Relaxed structures: W5Re2

Films of W5Re2 with (110) faces were cut to different thicknesses. Each has the bulk's composition, and bare surfaces. Indices refer to the conventional cell of the ordered crystal (C2/m). On the cubic axes of the simpler crystal in which W and Re aren't told apart, (110) is of the type {431}. The in-plane lattice was held at the bulk's, and all atoms relaxed.

The (110) surface of W5Re2 (C2/m), 4.3 Å film, relaxed in PBEsol (GPAW):
7
Lattice="2.7169 0 0 -0.9559 9.2416 0 0 0 16.674" pbc="T T F"
W 0.26 1.312 6.777
Re 1.301 3.711 7.253
W -0.434 6.198 7.661
W 0.403 8.713 8.337
W 2.195 1.986 9.013
Re 0.46 4.474 9.421
W 1.501 6.872 9.897

The (110) surface of W5Re2 (C2/m), 8.6 Å film, relaxed in PBEsol (GPAW):
14
Lattice="2.7169 0 0 -0.9559 9.2416 0 0 0 20.9658" pbc="T T F"
W 0.36 1.403 6.639
Re 1.292 3.746 7.243
W -0.477 6.197 7.78
W 0.431 8.69 8.248
W 2.268 1.961 8.962
Re 0.382 4.467 9.557
W 1.308 6.955 10.181
W 0.453 0.173 10.785
Re 1.379 2.661 11.409
W -0.507 5.167 12.004
W 0.374 7.679 12.718
W 2.238 0.93 13.186
Re 0.469 3.381 13.723
W 1.401 5.724 14.327

The (110) surface of W5Re2 (C2/m), 12.9 Å film, relaxed in PBEsol (GPAW):
21
Lattice="2.7169 0 0 -0.9559 9.2416 0 0 0 25.2577" pbc="T T F"
W 0.387 1.396 6.634
Re 1.296 3.732 7.266
W -0.477 6.193 7.78
W 0.431 8.694 8.246
W 2.281 1.971 8.965
Re 0.334 4.472 9.594
W 1.325 6.936 10.156
W 0.494 0.179 10.76
Re 1.374 2.675 11.408
W 2.182 5.16 12.025
W 0.403 7.656 12.629
W 2.296 0.91 13.233
Re 0.387 3.396 13.849
W 1.267 5.891 14.498
W -0.52 8.376 15.102
Re 1.427 1.598 15.664
W 2.197 4.099 16.293
W 0.374 6.618 17.011
W 1.283 9.119 17.478
Re 0.465 2.339 17.991
W 1.374 4.675 18.624
